Relaxed structures: V7Zn

In V7Zn, one Zn atom in 4 was replaced by Mg or Al. All runs used one cell of 32 atoms, in which the atoms and the lattice relaxed.

V7Zn (R-3m), relaxed in r2SCAN:
{"group": "R-3m", "cell": {"a": 8.54, "c": 10.114}, "sites": [["V", "6c", 0, 0, 0.1224], ["V", "18h", 0.0038, 0.5019, 0.8719], ["V", "18h", 0.0082, 0.5041, 0.6236], ["Zn", "6c", 0, 0, 0.3757]]}

V7Zn (R-3m), relaxed in PBEsol:
{"group": "R-3m", "cell": {"a": 8.457, "c": 10.084}, "sites": [["V", "6c", 0, 0, 0.1223], ["V", "18h", 0.0042, 0.5021, 0.8717], ["V", "18h", 0.0076, 0.5038, 0.6237], ["Zn", "6c", 0, 0, 0.3755]]}

V7Zn (R-3m), relaxed in HSE03:
{"group": "R-3m", "cell": {"a": 8.582, "c": 9.937}, "sites": [["V", "6c", 0, 0, 0.1209], ["V", "18h", 0.0036, 0.5018, 0.8709], ["V", "18h", 0.0095, 0.5047, 0.6238], ["Zn", "6c", 0, 0, 0.3753]]}

V7Zn (R-3m), relaxed in HSE06:
{"group": "R-3m", "cell": {"a": 8.59, "c": 9.907}, "sites": [["V", "6c", 0, 0, 0.1211], ["V", "18h", 0.0035, 0.5017, 0.8708], ["V", "18h", 0.0099, 0.505, 0.6239], ["Zn", "6c", 0, 0, 0.3755]]}

Mg substituting for Zn in V7Zn (R-3m), 1 in 4, relaxed in r2SCAN:
{"group": "R3m", "cell": {"a": 8.571, "c": 20.306}, "sites": [["Mg", "3a", 0, 0, 0.812], ["V", "3a", 0, 0, 0.0605], ["V", "3a", 0, 0, 0.4381], ["V", "3a", 0, 0, 0.5602], ["V", "3a", 0, 0, 0.9412], ["V", "9b", 0.0023, 0.5011, 0.5651], ["V", "9b", 0.0049, 0.5024, 0.064], ["V", "9b", 0.0067, 0.5033, 0.688], ["V", "9b", 0.013, 0.5065, 0.1889], ["V", "9b", 0.1687, 0.3374, 0.2693], ["V", "9b", 0.1705, 0.341, 0.6452], ["V", "9b", 0.1709, 0.3419, 0.145], ["V", "9b", 0.1717, 0.3434, 0.7691], ["Zn", "3a", 0, 0, 0.1874], ["Zn", "3a", 0, 0, 0.3116], ["Zn", "3a", 0, 0, 0.6857]]}

Mg substituting for Zn in V7Zn (R-3m), 1 in 4, relaxed in PBEsol:
{"group": "R3m", "cell": {"a": 8.489, "c": 20.235}, "sites": [["Mg", "3a", 0, 0, 0.812], ["V", "3a", 0, 0, 0.0603], ["V", "3a", 0, 0, 0.4381], ["V", "3a", 0, 0, 0.5602], ["V", "3a", 0, 0, 0.9412], ["V", "9b", 0.0026, 0.5013, 0.5651], ["V", "9b", 0.0052, 0.5026, 0.0641], ["V", "9b", 0.0057, 0.5029, 0.688], ["V", "9b", 0.0124, 0.5062, 0.189], ["V", "9b", 0.1689, 0.3378, 0.2693], ["V", "9b", 0.1703, 0.3405, 0.6452], ["V", "9b", 0.1706, 0.3412, 0.145], ["V", "9b", 0.172, 0.3441, 0.7691], ["Zn", "3a", 0, 0, 0.1872], ["Zn", "3a", 0, 0, 0.3116], ["Zn", "3a", 0, 0, 0.6855]]}

Mg substituting for Zn in V7Zn (R-3m), 1 in 4, relaxed in HSE03:
{"group": "R3m", "cell": {"a": 8.646, "c": 19.8}, "sites": [["Mg", "3a", 0, 0, 0.8134], ["V", "3a", 0, 0, 0.0589], ["V", "3a", 0, 0, 0.4387], ["V", "3a", 0, 0, 0.5593], ["V", "3a", 0, 0, 0.9433], ["V", "9b", 0.0021, 0.501, 0.5656], ["V", "9b", 0.0036, 0.5018, 0.0648], ["V", "9b", 0.0068, 0.5034, 0.688], ["V", "9b", 0.0149, 0.5075, 0.1883], ["V", "9b", 0.1684, 0.3368, 0.2688], ["V", "9b", 0.1708, 0.3416, 0.6452], ["V", "9b", 0.1709, 0.3418, 0.7683], ["V", "9b", 0.1713, 0.3426, 0.145], ["Zn", "3a", 0, 0, 0.1868], ["Zn", "3a", 0, 0, 0.3115], ["Zn", "3a", 0, 0, 0.686]]}

Mg substituting for Zn in V7Zn (R-3m), 1 in 4, relaxed in HSE06:
{"group": "R3m", "cell": {"a": 8.668, "c": 19.676}, "sites": [["Mg", "3a", 0, 0, 0.8138], ["V", "3a", 0, 0, 0.0585], ["V", "3a", 0, 0, 0.4386], ["V", "3a", 0, 0, 0.5593], ["V", "3a", 0, 0, 0.9437], ["V", "9b", 0.0016, 0.5008, 0.5659], ["V", "9b", 0.0027, 0.5013, 0.0651], ["V", "9b", 0.0065, 0.5032, 0.6881], ["V", "9b", 0.0157, 0.5078, 0.1881], ["V", "9b", 0.1682, 0.3364, 0.2687], ["V", "9b", 0.1706, 0.3411, 0.7679], ["V", "9b", 0.1709, 0.3418, 0.6454], ["V", "9b", 0.1714, 0.3427, 0.1449], ["Zn", "3a", 0, 0, 0.1866], ["Zn", "3a", 0, 0, 0.3112], ["Zn", "3a", 0, 0, 0.6861]]}

Al substituting for Zn in V7Zn (R-3m), 1 in 4, relaxed in r2SCAN:
{"group": "R3m", "cell": {"a": 8.537, "c": 20.316}, "sites": [["Al", "3a", 0, 0, 0.813], ["V", "3a", 0, 0, 0.0607], ["V", "3a", 0, 0, 0.4384], ["V", "3a", 0, 0, 0.5607], ["V", "3a", 0, 0, 0.9401], ["V", "9b", 0.002, 0.501, 0.0643], ["V", "9b", 0.0055, 0.5028, 0.5641], ["V", "9b", 0.0077, 0.5038, 0.6885], ["V", "9b", 0.0077, 0.5038, 0.1879], ["V", "9b", 0.169, 0.3381, 0.2691], ["V", "9b", 0.1691, 0.3382, 0.7693], ["V", "9b", 0.1702, 0.3405, 0.6457], ["V", "9b", 0.1711, 0.3422, 0.145], ["Zn", "3a", 0, 0, 0.1875], ["Zn", "3a", 0, 0, 0.3118], ["Zn", "3a", 0, 0, 0.6868]]}

Al substituting for Zn in V7Zn (R-3m), 1 in 4, relaxed in PBEsol:
{"group": "R3m", "cell": {"a": 8.461, "c": 20.225}, "sites": [["Al", "3a", 0, 0, 0.8132], ["V", "3a", 0, 0, 0.0606], ["V", "3a", 0, 0, 0.4384], ["V", "3a", 0, 0, 0.5606], ["V", "3a", 0, 0, 0.9402], ["V", "9b", 0.0027, 0.5014, 0.0643], ["V", "9b", 0.0056, 0.5028, 0.5641], ["V", "9b", 0.0067, 0.5033, 0.6883], ["V", "9b", 0.0074, 0.5037, 0.188], ["V", "9b", 0.1693, 0.3386, 0.2691], ["V", "9b", 0.1694, 0.3387, 0.7693], ["V", "9b", 0.17, 0.34, 0.6456], ["V", "9b", 0.1707, 0.3414, 0.145], ["Zn", "3a", 0, 0, 0.1874], ["Zn", "3a", 0, 0, 0.3117], ["Zn", "3a", 0, 0, 0.6866]]}

Al substituting for Zn in V7Zn (R-3m), 1 in 4, relaxed in HSE03:
{"group": "R3m", "cell": {"a": 8.578, "c": 19.948}, "sites": [["Al", "3a", 0, 0, 0.8137], ["V", "3a", 0, 0, 0.0593], ["V", "3a", 0, 0, 0.4393], ["V", "3a", 0, 0, 0.5599], ["V", "3a", 0, 0, 0.9412], ["V", "9b", 0.0009, 0.5004, 0.0648], ["V", "9b", 0.0055, 0.5028, 0.5646], ["V", "9b", 0.0084, 0.5042, 0.1876], ["V", "9b", 0.0089, 0.5045, 0.6889], ["V", "9b", 0.1682, 0.3364, 0.7686], ["V", "9b", 0.1689, 0.3379, 0.2684], ["V", "9b", 0.1708, 0.3416, 0.6458], ["V", "9b", 0.1719, 0.3437, 0.1449], ["Zn", "3a", 0, 0, 0.187], ["Zn", "3a", 0, 0, 0.3119], ["Zn", "3a", 0, 0, 0.6867]]}

Al substituting for Zn in V7Zn (R-3m), 1 in 4, relaxed in HSE06:
{"group": "R3m", "cell": {"a": 8.582, "c": 19.913}, "sites": [["Al", "3a", 0, 0, 0.8137], ["V", "3a", 0, 0, 0.0594], ["V", "3a", 0, 0, 0.439], ["V", "3a", 0, 0, 0.5602], ["V", "3a", 0, 0, 0.9411], ["V", "9b", 0.0009, 0.5004, 0.0648], ["V", "9b", 0.006, 0.503, 0.5646], ["V", "9b", 0.009, 0.5045, 0.1874], ["V", "9b", 0.0092, 0.5046, 0.6889], ["V", "9b", 0.1683, 0.3366, 0.7686], ["V", "9b", 0.1689, 0.3379, 0.2684], ["V", "9b", 0.1711, 0.3422, 0.646], ["V", "9b", 0.172, 0.3441, 0.145], ["Zn", "3a", 0, 0, 0.1871], ["Zn", "3a", 0, 0, 0.3117], ["Zn", "3a", 0, 0, 0.6868]]}
